Ni3AuCu2Sn2 (Amm2)

The starting structure is that of Cu3Sn (P6_3/mmc), with 1/2 of the Cu replaced by Ni and 1/6 of the Cu replaced by Au in one ordered arrangement.

How was it computed?
The geometry is from r2SCAN (VASP, 500 eV cutoff) under symmetry constraints. Values from PBEsol (GPAW) and the machine-learned potential SevenNet-l3i5 follow a separate relaxation.

Computing times, on virtual CPUs of a shared Intel Xeon server
Method | k-points | One run
r2SCAN (VASP) | 9×8×8 | not given
r2SCAN (GPAW) | 9×8×8 | 5.4 min on 8 CPUs
PBEsol (GPAW) | 9×8×8 | 2.5 min on 8 CPUs
SevenNet-l3i5 | n/a | under 1 s on 1 CPU
One run is the wall time to compute the 8-atom cell from scratch, at fixed geometry with those k-points, plus any analysis of its bands, orbitals and charges, which differs between methods.

The properties listed below are for a state with no moment on Ni. The density of states is a broadened average over interpolated bands, and can be 20% or more from the value at the Fermi level itself. The k-mesh alone can make changes of about 3% in the density of states, so its trend here is hardly resolved.

What does the calculation predict?
Formation energy (eV/atom): r2SCAN gives −0.019, PBEsol gives −0.095, SevenNet-l3i5 gives −0.085
Volume per atom (Å³): r2SCAN gives 14.14, PBEsol gives 13.94, SevenNet-l3i5 gives 14.55
Bulk modulus (GPa): SevenNet-l3i5 gives 130
Density of states at E_F (states/eV per atom): r2SCAN gives 0.53, PBEsol gives 0.55

It has no band gap in r2SCAN, and the states at the Fermi level are mainly Ni d.

What is known of its stability?
At 0 K, SevenNet-l3i5 finds no imaginary vibration in a supercell of 64 atoms.

Where are the atoms?
The crystal is orthorhombic (Amm2). Its primitive cell in extended XYZ format, in Å:
8
Lattice="0 4.2895 0 4.6829 0 2.8153 4.6829 0 -2.8153" pbc="T T T"
Ni 7.836 0 0
Ni 5.435 0 1.372
Ni 5.435 0 -1.372
Cu 3.907 2.145 1.556
Cu 3.907 2.145 -1.556
Sn 6.209 2.145 0
Sn 3.232 0 0
Au 1.502 2.145 0